Relaxed structures: Sr2AlNbO6

In Sr2AlNbO6, one O atom in 24 (site 1 of 2) was replaced by Cl or As. All runs used one cell of 40 atoms, in which the atoms and the lattice relaxed.

Cl substituting for O (site 1 of 2) in Sr2AlNbO6 (I4/m), 1 in 24, relaxed in PBEsol:
{"group": "I4", "cell": {"a": 7.746, "c": 16.108}, "sites": [["Al", "2a", 0, 0, 0.5197], ["Al", "2a", 0, 0, 0.9965], ["Al", "4b", 0, 0.5, 0.2489], ["Cl", "2a", 0, 0, 0.3801], ["Nb", "2a", 0, 0, 0.2314], ["Nb", "2a", 0, 0, 0.7523], ["Nb", "4b", 0, 0.5, 0.001], ["O", "2a", 0, 0, 0.1137], ["O", "2a", 0, 0, 0.63], ["O", "2a", 0, 0, 0.8772], ["O", "4b", 0, 0.5, 0.1265], ["O", "4b", 0, 0.5, 0.3739], ["O", "8c", 0.0144, 0.244, 0.5078], ["O", "8c", 0.0145, 0.7447, 0.7525], ["O", "8c", 0.0145, 0.2446, 0.997], ["O", "8c", 0.0154, 0.7463, 0.2439], ["Sr", "8c", 0.2387, 0.2393, 0.8744], ["Sr", "8c", 0.2465, 0.7501, 0.6241]]}

As substituting for O (site 1 of 2) in Sr2AlNbO6 (I4/m), 1 in 24, spin-polarized, relaxed in PBEsol:
{"group": "I4", "cell": {"a": 7.765, "c": 16.306}, "sites": [["Al", "2a", 0, 0, 0.5223], ["Al", "2a", 0, 0, 0.997], ["Al", "4b", 0, 0.5, 0.2447], ["As", "2a", 0, 0, 0.3823], ["Nb", "2a", 0, 0, 0.2339], ["Nb", "2a", 0, 0, 0.7511], ["Nb", "4b", 0, 0.5, 0.0008], ["O", "2a", 0, 0, 0.113], ["O", "2a", 0, 0, 0.6326], ["O", "2a", 0, 0, 0.8757], ["O", "4b", 0, 0.5, 0.1263], ["O", "4b", 0, 0.5, 0.3763], ["O", "8c", 0.007, 0.2487, 0.5154], ["O", "8c", 0.0073, 0.2451, 0.9955], ["O", "8c", 0.0091, 0.7456, 0.7536], ["O", "8c", 0.0097, 0.7445, 0.2382], ["Sr", "8c", 0.2346, 0.2365, 0.8732], ["Sr", "8c", 0.247, 0.2504, 0.123]]}
